Relaxed structures: In6Se5S

Sheets with different numbers of (001) layers were taken from layered In6Se5S, stacked as in the bulk. Indices refer to the conventional cell of the ordered crystal (Cm). On the hexagonal axes of the simpler crystal in which S and Se aren't told apart, (001) is of the type {0001}. Each sheet stands free in vacuum, and its atoms and in-plane lattice relaxed.

In6Se5S (Cm), relaxed in r2SCAN+rVV10:
{"group": "Cm", "cell": {"a": 20.748, "b": 3.996, "c": 8.69, "beta": 105.35}, "sites": [["In", "2a", 0.0001, 0, 0.0007], ["In", "2a", 0.0372, 0, 0.3332], ["In", "2a", 0.1684, 0.5, 0.999], ["In", "2a", 0.204, 0.5, 0.3318], ["In", "2a", 0.3317, 0, 0.0012], ["In", "2a", 0.3697, 0, 0.3333], ["S", "2a", 0.2074, 0, 0.8658], ["Se", "2a", 0.0399, 0.5, 0.8485], ["Se", "2a", 0.1099, 0.5, 0.4852], ["Se", "2a", 0.2757, 0, 0.4866], ["Se", "2a", 0.3711, 0.5, 0.8494], ["Se", "2a", 0.4426, 0.5, 0.4846]]}

A sheet of In6Se5S (Cm), 1 layer, relaxed in PBE+D3(BJ):
12
Lattice="10.5756 -0.0027 0 -0.7577 3.9336 0 0 0 18.3834" pbc="T T F"
Se 0 0 6.494
Se 6.79 1.308 6.477
Se 3.008 2.619 6.509
In 2.258 0.435 7.82
In 9.054 1.744 7.792
In 5.288 3.058 7.795
In 2.257 0.435 10.617
In 9.028 1.739 10.586
In 5.31 3.063 10.591
S 6.79 1.308 11.72
Se 3.043 2.626 11.911
Se 9.779 3.923 11.903

A sheet of In6Se5S (Cm), 2 layers, relaxed in PBE+D3(BJ):
24
Lattice="10.5891 -0.0027 0 -0.7586 3.9387 0 0 0 26.6496" pbc="T T F"
Se 6.793 1.307 6.473
Se 3.02 2.623 6.499
Se 9.825 3.933 6.484
In 2.26 0.434 7.797
In 9.061 1.744 7.781
In 5.298 3.061 7.795
In 2.257 0.434 10.59
In 9.031 1.739 10.574
In 5.322 3.066 10.593
S 6.799 1.308 11.722
Se 3.039 2.627 11.879
Se 9.793 3.928 11.873
Se 2.257 0.436 14.79
Se 9.055 1.745 14.771
Se 5.286 3.062 14.782
In 4.532 0.874 16.083
In 0.732 2.185 16.077
In 7.556 3.499 16.081
In 4.525 0.873 18.882
In 0.71 2.181 18.869
In 7.579 3.504 18.875
S 9.06 1.747 20.002
Se 2.23 0.431 20.173
Se 5.303 3.066 20.181

A sheet of In6Se5S (Cm), 2 layers, relaxed in r2SCAN+rVV10:
24
Lattice="10.5428 -0.0026 0 -0.7553 3.9208 0 0 0 26.6496" pbc="T T F"
Se 6.762 1.302 6.451
Se 3.003 2.611 6.477
Se 9.78 3.917 6.462
In 9.02 1.737 7.738
In 2.248 0.433 7.756
In 5.272 3.048 7.751
In 2.245 0.432 10.539
In 8.99 1.731 10.522
In 5.296 3.053 10.54
S 6.767 1.303 11.657
Se 3.024 2.615 11.81
Se 9.748 3.911 11.803
Se 9.017 1.737 14.839
Se 2.25 0.434 14.857
Se 5.263 3.047 14.851
In 4.513 0.87 16.137
In 0.732 2.174 16.128
In 7.524 3.483 16.131
In 4.508 0.868 18.926
In 0.71 2.17 18.91
In 7.549 3.487 18.916
S 9.023 1.738 20.029
Se 2.222 0.428 20.194
Se 5.284 3.051 20.203
